Relaxed structures: CrSiTe3

One point defect at a time was put into a sheet of CrSiTe3: Cr-on-Si antisite; Cr vacancy; Si-on-Cr antisite. The perfect cell has 30 atoms. Its lattice was held, and the atoms relaxed.

A sheet of CrSiTe3, spin-polarized, relaxed in PBE (VASP):
30
Lattice="-10.2429 -5.9138 0 10.2429 -5.9138 0 0 0 16.4085" pbc="T T F"
Te 1.239 -9.681 6.481
Te -2.175 -8.06 6.481
Te 4.654 -8.06 6.481
Te -5.893 -5.914 6.481
Te 0.936 -5.914 6.481
Te 7.764 -5.914 6.481
Te -2.175 -3.767 6.481
Te 4.654 -3.767 6.481
Te 1.239 -2.146 6.481
Si -3.414 -5.914 7.063
Si 3.414 -5.914 7.063
Si 0 0 7.063
Cr 0 -7.885 8.204
Cr -6.829 -3.943 8.204
Cr 0 -3.942 8.204
Cr 6.829 -3.943 8.204
Cr -3.414 -1.971 8.204
Cr 3.414 -1.971 8.204
Si -3.414 -5.914 9.345
Si 3.414 -5.914 9.345
Si 0 0 9.345
Te -1.239 -9.681 9.928
Te -4.654 -8.06 9.928
Te 2.175 -8.06 9.928
Te -7.764 -5.914 9.928
Te -0.936 -5.914 9.928
Te 5.893 -5.914 9.928
Te -4.654 -3.767 9.928
Te 2.175 -3.767 9.928
Te -1.239 -2.146 9.928

A neutral Cr-on-Si antisite in a sheet of CrSiTe3, 30-atom cell, spin-polarized, relaxed in PBE (VASP):
30
Lattice="-10.2429 -5.9138 0 10.2429 -5.9138 0 0 0 16.4085" pbc="T T F"
Te -2.176 -8.059 6.42
Te 4.652 -8.058 6.428
Te -5.892 -5.914 6.42
Te 0.938 -5.914 6.428
Te -2.176 -3.768 6.42
Te 4.652 -3.769 6.428
Te 1.186 -9.774 6.538
Te 7.872 -5.914 6.538
Te 1.186 -2.054 6.538
Si -3.414 -5.914 7.027
Si 3.414 -5.914 7.026
Si 0 0 7.538
Cr -3.417 -9.849 8.152
Cr -6.821 -7.883 8.152
Cr -0.005 -7.879 8.152
Cr -6.821 -3.944 8.152
Cr -0.005 -3.948 8.152
Cr -3.417 -1.978 8.152
Si -3.414 -5.914 9.311
Si 3.414 -5.914 9.31
Te -1.28 -9.61 9.867
Te -4.656 -8.064 9.89
Te 2.172 -8.065 9.885
Te -7.682 -5.914 9.867
Te -0.932 -5.914 9.89
Te 5.898 -5.914 9.885
Te -4.656 -3.764 9.89
Te 2.172 -3.762 9.885
Te -1.28 -2.218 9.867
Cr 0 0 9.916

A neutral Si-on-Cr antisite in a sheet of CrSiTe3, 30-atom cell, spin-polarized, relaxed in PBE (VASP):
30
Lattice="-10.2429 -5.9138 0 10.2429 -5.9138 0 0 0 16.4085" pbc="T T F"
Te 1.183 -9.677 6.465
Te -2.156 -8.067 6.477
Te 4.686 -8.014 6.465
Te -5.869 -5.965 6.465
Te 0.936 -5.913 6.481
Te 7.749 -5.927 6.477
Te -2.174 -3.768 6.481
Te 4.65 -3.747 6.477
Te 1.238 -2.147 6.481
Si -3.404 -5.921 7.062
Si 3.416 -5.902 7.062
Si 10.232 -5.919 7.062
Cr 0 -7.885 8.204
Si -6.829 -3.943 8.204
Cr 0 -3.942 8.21
Cr 6.829 -3.943 8.198
Cr -3.414 -1.971 8.204
Cr 3.414 -1.972 8.204
Si -3.403 -5.919 9.346
Si 3.413 -5.902 9.346
Si -0.01 -0.007 9.346
Te -1.24 -9.682 9.928
Te -4.653 -8.061 9.928
Te 2.143 -8.014 9.943
Te -7.789 -5.965 9.943
Te -0.92 -5.927 9.932
Te 5.893 -5.913 9.928
Te -4.597 -3.763 9.943
Te 2.179 -3.747 9.932
Te -1.258 -2.153 9.932
